Relaxed structures: TaN

The amount of Hf in strained TaN was varied, by putting it in place of one Ta atom in cells of 36, 16 and 8 atoms. In each cell the atoms and the lattice normal to the strained plane relaxed.

Hf substituting for Ta in TaN (P-6m2), under -2.4% of biaxial strain in the (0001) plane, 5.56% Hf, relaxed in PBEsol:
{"group": "R3m", "cell": {"a": 8.561, "c": 17.417}, "sites": [["Hf", "3a", 0, 0, 0.75], ["N", "9b", 0.1085, 0.5543, 0.5013], ["N", "9b", 0.1086, 0.5543, 0.332], ["N", "9b", 0.1109, 0.2218, 0.1669], ["N", "9b", 0.111, 0.5555, 0.1666], ["N", "9b", 0.111, 0.2221, 0.3334], ["N", "9b", 0.1111, 0.2221, 0.9998], ["Ta", "3a", 0, 0, 0.0833], ["Ta", "3a", 0, 0, 0.2502], ["Ta", "3a", 0, 0, 0.4167], ["Ta", "3a", 0, 0, 0.5833], ["Ta", "3a", 0, 0, 0.9165], ["Ta", "18c", 0.0001, 0.3336, 0.5833], ["Ta", "18c", 0.0001, 0.3342, 0.75]]}

Hf substituting for Ta in TaN (P-6m2), under -2.4% of biaxial strain in the (0001) plane, 12.5% Hf, relaxed in PBEsol:
{"group": "P-6m2", "cell": {"a": 5.708, "c": 5.813}, "sites": [["Hf", "1c", "1/3", "2/3", 0], ["N", "2g", 0, 0, 0.2493], ["N", "6n", 0.5017, 0.0033, 0.2545], ["Ta", "1d", "1/3", "2/3", 0.5], ["Ta", "3j", 0.3332, 0.1666, 0], ["Ta", "3k", 0.3347, 0.1674, 0.5]]}

Hf substituting for Ta in TaN (P-6m2), under -2.4% of biaxial strain in the (0001) plane, 25% Hf, relaxed in PBEsol:
8
Lattice="1.4269 2.4715 2.9121 -1.4269 -2.4715 2.9121 5.7076 0 0" pbc="T T T"
Hf 2.856 -0.001 1.456
Ta 5.7 -0.003 1.456
N 2.871 -1.658 2.912
N -0.014 -1.64 2.879
N 1.413 0.832 2.945
N 4.298 0.814 2.912
Ta 2.854 0 4.368
Ta 5.706 0.008 4.368
